Relaxed structures: RuCuAl4

Films of RuCuAl4 with (11-20) faces were cut to different thicknesses. Each has the bulk's composition, and bare surfaces. Indices refer to the conventional cell of the ordered crystal (R-3m). On the cubic axes of the simpler crystal in which Cu and Ru aren't told apart, (11-20) is of the type {110}. The in-plane lattice was held at the bulk's, and all atoms relaxed.

The (11-20) surface of RuCuAl4 (R-3m), 4.0 Å film, relaxed in LDA (VASP):
12
Lattice="7.1041 -0.0021 0 -2.3023 6.6188 0 0 0 15.0224" pbc="T T F"
Ru 0 0 6.517
Al 2.366 0.839 6.509
Cu 2.401 3.308 6.539
Al 2.436 5.778 6.509
Al 0.131 2.439 6.707
Al 4.671 4.178 6.707
Al 5.822 0.868 8.315
Al -1.02 5.748 8.315
Cu 3.552 -0.001 8.483
Al 3.587 2.468 8.514
Ru -1.151 3.309 8.506
Al 1.215 4.148 8.514

The (11-20) surface of RuCuAl4 (R-3m), 6.1 Å film, relaxed in LDA (VASP):
18
Lattice="7.1041 -0.0021 0 -2.3023 6.6188 0 0 0 17.0448" pbc="T T F"
Ru 0 0 6.419
Al 2.331 0.83 6.574
Al 0.084 2.422 6.635
Cu 2.401 3.308 6.565
Al 4.718 4.194 6.635
Al 2.471 5.787 6.574
Cu 3.552 -0.001 8.522
Al 6.044 0.763 8.522
Al 3.614 2.44 8.522
Ru -1.151 3.309 8.522
Al 1.188 4.177 8.522
Al -1.242 5.854 8.522
Al 0.084 2.422 10.41
Al 4.718 4.194 10.41
Al 2.331 0.83 10.47
Cu 2.401 3.308 10.48
Al 2.471 5.787 10.47
Ru 0 0 10.626

The (11-20) surface of RuCuAl4 (R-3m), 8.1 Å film, relaxed in LDA (VASP):
24
Lattice="7.1041 -0.0021 0 -2.3023 6.6188 0 0 0 19.0672" pbc="T T F"
Ru 0 0 6.455
Al 2.334 0.824 6.604
Al 0.116 2.41 6.577
Cu 2.401 3.308 6.565
Al 4.685 4.207 6.577
Al 2.468 5.793 6.604
Ru -1.151 3.309 8.407
Cu 3.552 -0.001 8.544
Al 6.027 0.797 8.525
Al 3.612 2.466 8.546
Al 1.19 4.15 8.546
Al -1.225 5.82 8.525
Al 2.341 0.841 10.521
Al -0.074 2.511 10.542
Cu 2.401 3.308 10.523
Al 4.876 4.106 10.542
Al 2.461 5.776 10.521
Ru 0 0 10.66
Cu 3.552 -0.001 12.502
Al 5.837 0.897 12.49
Al 3.619 2.483 12.463
Al 1.183 4.133 12.463
Al -1.035 5.719 12.49
Ru -1.151 3.309 12.612
